Relaxed structures: MgZnTe2

One point defect at a time was put into MgZnTe2: Zn vacancy (site 1 of 2); Te-on-Zn antisite (site 2 of 2). The perfect cell has 32 atoms. Its lattice was held, and the atoms relaxed.

MgZnTe2 (R3m), relaxed in r2SCAN:
{"group": "R3m", "cell": {"a": 4.435, "c": 43.823}, "sites": [["Mg", "3a", 0, 0, 0.5016], ["Mg", "3a", 0, 0, 0.7477], ["Te", "3a", 0, 0, 0.1915], ["Te", "3a", 0, 0, 0.4379], ["Te", "3a", 0, 0, 0.6838], ["Te", "3a", 0, 0, 0.9375], ["Zn", "3a", 0, 0, 0.252], ["Zn", "3a", 0, 0, 0.9979]]}

A neutral Zn vacancy (site 1 of 2) in MgZnTe2 (R3m), 32-atom cell, spin-polarized, relaxed in r2SCAN:
{"group": "R3m", "cell": {"a": 8.87, "c": 43.823}, "sites": [["Mg", "3a", 0, 0, 0.2529], ["Mg", "3a", 0, 0, 0.4971], ["Mg", "9b", 0.0022, 0.5011, 0.2531], ["Mg", "9b", 0.1667, 0.3334, 0.8322], ["Te", "3a", 0, 0, 0.0595], ["Te", "3a", 0, 0, 0.3169], ["Te", "3a", 0, 0, 0.561], ["Te", "3a", 0, 0, 0.8089], ["Te", "9b", 0.0002, 0.5001, 0.5626], ["Te", "9b", 0.003, 0.5015, 0.8078], ["Te", "9b", 0.0035, 0.5018, 0.3171], ["Te", "9b", 0.1667, 0.3334, 0.3959], ["Zn", "3a", 0, 0, 0.7483], ["Zn", "9b", 0.0037, 0.5019, 0.747], ["Zn", "9b", 0.1686, 0.3372, 0.3354]]}

A neutral Zn vacancy (site 1 of 2) in MgZnTe2 (R3m), 32-atom cell, spin-polarized, relaxed in PBEsol:
{"group": "R3m", "cell": {"a": 8.804, "c": 43.65}, "sites": [["Mg", "3a", 0, 0, 0.503], ["Mg", "3a", 0, 0, 0.7464], ["Mg", "9b", 0.0002, 0.5001, 0.501], ["Mg", "9b", 0.1679, 0.3359, 0.0792], ["Te", "3a", 0, 0, 0.1917], ["Te", "3a", 0, 0, 0.4387], ["Te", "3a", 0, 0, 0.6823], ["Te", "3a", 0, 0, 0.9434], ["Te", "9b", 0.0054, 0.5027, 0.6817], ["Te", "9b", 0.1668, 0.3336, 0.271], ["Te", "9b", 0.1671, 0.3342, 0.7705], ["Te", "9b", 0.1684, 0.3367, 0.5263], ["Zn", "3a", 0, 0, 0.2522], ["Zn", "9b", 0.0071, 0.5035, 0.9982], ["Zn", "9b", 0.1711, 0.3421, 0.5869]]}

A neutral Te-on-Zn antisite (site 2 of 2) in MgZnTe2 (R3m), 32-atom cell, relaxed in r2SCAN:
{"group": "R3m", "cell": {"a": 8.87, "c": 43.823}, "sites": [["Mg", "3a", 0, 0, 0.2491], ["Mg", "3a", 0, 0, 0.4992], ["Mg", "9b", 0.0005, 0.5002, 0.2533], ["Mg", "9b", 0.0146, 0.5073, 0.5003], ["Te", "3a", 0, 0, 0.0633], ["Te", "3a", 0, 0, 0.3117], ["Te", "3a", 0, 0, 0.5632], ["Te", "3a", 0, 0, 0.7266], ["Te", "3a", 0, 0, 0.8096], ["Te", "9b", 0.0001, 0.5, 0.3173], ["Te", "9b", 0.0035, 0.5017, 0.5635], ["Te", "9b", 0.0042, 0.5021, 0.8114], ["Te", "9b", 0.0457, 0.5229, 0.0604], ["Zn", "3a", 0, 0, 0.002], ["Zn", "9b", 0.0097, 0.5049, 0], ["Zn", "9b", 0.0108, 0.5054, 0.7523]]}

A neutral Te-on-Zn antisite (site 2 of 2) in MgZnTe2 (R3m), 32-atom cell, relaxed in PBEsol:
{"group": "R3m", "cell": {"a": 8.804, "c": 43.65}, "sites": [["Mg", "3a", 0, 0, 0.501], ["Mg", "3a", 0, 0, 0.7516], ["Mg", "9b", 0.1673, 0.3346, 0.0793], ["Mg", "9b", 0.1769, 0.3538, 0.8332], ["Te", "3a", 0, 0, 0.1939], ["Te", "3a", 0, 0, 0.275], ["Te", "3a", 0, 0, 0.4369], ["Te", "3a", 0, 0, 0.6887], ["Te", "3a", 0, 0, 0.9367], ["Te", "9b", 0.1669, 0.3338, 0.0153], ["Te", "9b", 0.1696, 0.3392, 0.77], ["Te", "9b", 0.1697, 0.3394, 0.5218], ["Te", "9b", 0.1908, 0.3815, 0.2728], ["Zn", "3a", 0, 0, 0.9978], ["Zn", "9b", 0.1721, 0.3441, 0.3331], ["Zn", "9b", 0.1725, 0.3451, 0.5807]]}
